Relaxed structures: Au2AsPO8

A uniaxial stress strained Au2AsPO8 along [010]. Positive strain is tensile. Indices refer to the conventional cell of the ordered crystal (C2). The atoms and the rest of the lattice relaxed, so that the only stress is the imposed one.

Au2AsPO8 (C2), relaxed in SCAN+rVV10 (VASP) (doubtful: it relaxed to a cell whose proportions differ from the given one's by over 8%):
{"group": "C2", "cell": {"a": 7.944, "b": 5.35, "c": 7.925, "beta": 95.19}, "sites": [["As", "2a", 0, 0.0698, 0], ["Au", "4c", 0.247, 0.2508, 0.7432], ["O", "4c", 0.0195, 0.2487, 0.8239], ["O", "4c", 0.0245, 0.7686, 0.3424], ["O", "4c", 0.1631, 0.0867, 0.5289], ["O", "4c", 0.1794, 0.8951, 0.033], ["P", "2b", 0, 0.9304, 0.5]]}

Au2AsPO8 (C2), +1.2% uniaxial strain along [010], relaxed in r2SCAN (our DFT code) (doubtful: two programs disagree under PBEsol):
{"group": "C2", "cell": {"a": 7.838, "b": 5.856, "c": 7.796, "beta": 97.21}, "sites": [["As", "2a", 0, 0.0711, 0], ["Au", "4c", 0.2468, 0.2504, 0.7433], ["O", "4c", 0.017, 0.2338, 0.8222], ["O", "4c", 0.0223, 0.7798, 0.3396], ["O", "4c", 0.1676, 0.0694, 0.533], ["O", "4c", 0.184, 0.917, 0.0371], ["P", "2b", 0, 0.928, 0.5]]}

Au2AsPO8 (C2), +1.2% uniaxial strain along [010], relaxed in PBEsol (our DFT code) (doubtful: two programs disagree under PBEsol):
{"group": "C2", "cell": {"a": 7.77, "b": 6.165, "c": 7.669, "beta": 98.19}, "sites": [["As", "2a", 0, 0.0671, 0], ["Au", "4c", 0.2465, 0.2502, 0.7432], ["O", "4c", 0.0157, 0.2245, 0.8188], ["O", "4c", 0.0218, 0.7888, 0.3365], ["O", "4c", 0.1717, 0.0639, 0.5357], ["O", "4c", 0.1897, 0.9235, 0.04], ["P", "2b", 0, 0.9311, 0.5]]}

Au2AsPO8 (C2), +1.2% uniaxial strain along [010], relaxed in SCAN+rVV10 (VASP) (doubtful: it relaxed to a cell whose proportions differ from the given one's by over 8%):
{"group": "C2", "cell": {"a": 7.902, "b": 5.447, "c": 7.882, "beta": 95.69}, "sites": [["As", "2a", 0, 0.0715, 0], ["Au", "4c", 0.2468, 0.2507, 0.743], ["O", "4c", 0.0181, 0.2465, 0.8224], ["O", "4c", 0.0234, 0.7701, 0.3413], ["O", "4c", 0.1644, 0.0816, 0.5292], ["O", "4c", 0.1811, 0.901, 0.0334], ["P", "2b", 0, 0.9285, 0.5]]}

Au2AsPO8 (C2), +2.4% uniaxial strain along [010], relaxed in r2SCAN (our DFT code) (doubtful: two programs disagree under PBEsol):
{"group": "C2", "cell": {"a": 7.811, "b": 5.925, "c": 7.771, "beta": 97.54}, "sites": [["As", "2a", 0, 0.0712, 0], ["Au", "4c", 0.2467, 0.2504, 0.7433], ["O", "4c", 0.0163, 0.232, 0.8216], ["O", "4c", 0.0218, 0.7814, 0.339], ["O", "4c", 0.1684, 0.0674, 0.5336], ["O", "4c", 0.1851, 0.9193, 0.0378], ["P", "2b", 0, 0.9278, 0.5]]}

Au2AsPO8 (C2), +2.4% uniaxial strain along [010], relaxed in PBEsol (our DFT code) (doubtful: two programs disagree under PBEsol):
{"group": "C2", "cell": {"a": 7.739, "b": 6.238, "c": 7.646, "beta": 98.52}, "sites": [["As", "2a", 0, 0.0667, 0], ["Au", "4c", 0.2464, 0.2502, 0.7431], ["O", "4c", 0.015, 0.2225, 0.8183], ["O", "4c", 0.0214, 0.7907, 0.336], ["O", "4c", 0.1726, 0.0626, 0.5365], ["O", "4c", 0.1908, 0.925, 0.0408], ["P", "2b", 0, 0.9314, 0.5]]}

Au2AsPO8 (C2), +2.4% uniaxial strain along [010], relaxed in SCAN+rVV10 (VASP) (doubtful: it relaxed to a cell whose proportions differ from the given one's by over 8%):
{"group": "C2", "cell": {"a": 7.875, "b": 5.512, "c": 7.853, "beta": 96.04}, "sites": [["As", "2a", 0, 0.0725, 0], ["Au", "4c", 0.2468, 0.2507, 0.7429], ["O", "4c", 0.0173, 0.245, 0.8215], ["O", "4c", 0.0227, 0.771, 0.3406], ["O", "4c", 0.1653, 0.0785, 0.5296], ["O", "4c", 0.1823, 0.9048, 0.0339], ["P", "2b", 0, 0.9274, 0.5]]}

Au2AsPO8 (C2), +3.6% uniaxial strain along [010], relaxed in r2SCAN (our DFT code) (doubtful: two programs disagree under PBEsol):
{"group": "C2", "cell": {"a": 7.783, "b": 5.995, "c": 7.748, "beta": 97.86}, "sites": [["As", "2a", 0, 0.0711, 0], ["Au", "4c", 0.2466, 0.2504, 0.7432], ["O", "4c", 0.0157, 0.2301, 0.8211], ["O", "4c", 0.0213, 0.7831, 0.3385], ["O", "4c", 0.1692, 0.0657, 0.5342], ["O", "4c", 0.1861, 0.9213, 0.0384], ["P", "2b", 0, 0.9278, 0.5]]}

Au2AsPO8 (C2), +3.6% uniaxial strain along [010], relaxed in PBEsol (our DFT code) (doubtful: two programs disagree under PBEsol):
{"group": "C2", "cell": {"a": 7.707, "b": 6.311, "c": 7.625, "beta": 98.85}, "sites": [["As", "2a", 0, 0.0663, 0], ["Au", "4c", 0.2463, 0.2501, 0.7431], ["O", "4c", 0.0144, 0.2205, 0.8178], ["O", "4c", 0.0209, 0.7926, 0.3356], ["O", "4c", 0.1735, 0.0614, 0.5372], ["O", "4c", 0.1919, 0.9265, 0.0417], ["P", "2b", 0, 0.9317, 0.5]]}

Au2AsPO8 (C2), +3.6% uniaxial strain along [010], other dimensions held, relaxed in r2SCAN (our DFT code) (doubtful: two programs disagree under PBEsol):
{"group": "C2", "cell": {"a": 7.866, "b": 5.995, "c": 7.822, "beta": 96.86}, "sites": [["As", "2a", 0, 0.0646, 0], ["Au", "4c", 0.2467, 0.2504, 0.7432], ["O", "4c", 0.0191, 0.2259, 0.8244], ["O", "4c", 0.0243, 0.7879, 0.3411], ["O", "4c", 0.1669, 0.0719, 0.5344], ["O", "4c", 0.1837, 0.9148, 0.0388], ["P", "2b", 0, 0.9339, 0.5]]}

Au2AsPO8 (C2), +3.6% uniaxial strain along [010], other dimensions held, relaxed in PBEsol (our DFT code) (doubtful: two programs disagree under PBEsol):
{"group": "C2", "cell": {"a": 7.798, "b": 6.311, "c": 7.692, "beta": 97.88}, "sites": [["As", "2a", 0, 0.0608, 0], ["Au", "4c", 0.2465, 0.2501, 0.7431], ["O", "4c", 0.0181, 0.2171, 0.8211], ["O", "4c", 0.0241, 0.7965, 0.3381], ["O", "4c", 0.1709, 0.0664, 0.5373], ["O", "4c", 0.1892, 0.921, 0.0417], ["P", "2b", 0, 0.9367, 0.5]]}

Au2AsPO8 (C2), +3.6% uniaxial strain along [010], other dimensions held, relaxed in SCAN+rVV10 (VASP) (doubtful: it relaxed to a cell whose proportions differ from the given one's by over 8%):
{"group": "C2", "cell": {"a": 7.928, "b": 5.577, "c": 7.902, "beta": 95.4}, "sites": [["As", "2a", 0, 0.0659, 0], ["Au", "4c", 0.2467, 0.2506, 0.7429], ["O", "4c", 0.0196, 0.2391, 0.8241], ["O", "4c", 0.0251, 0.7772, 0.3425], ["O", "4c", 0.164, 0.0824, 0.5308], ["O", "4c", 0.1813, 0.9012, 0.0354], ["P", "2b", 0, 0.9332, 0.5]]}
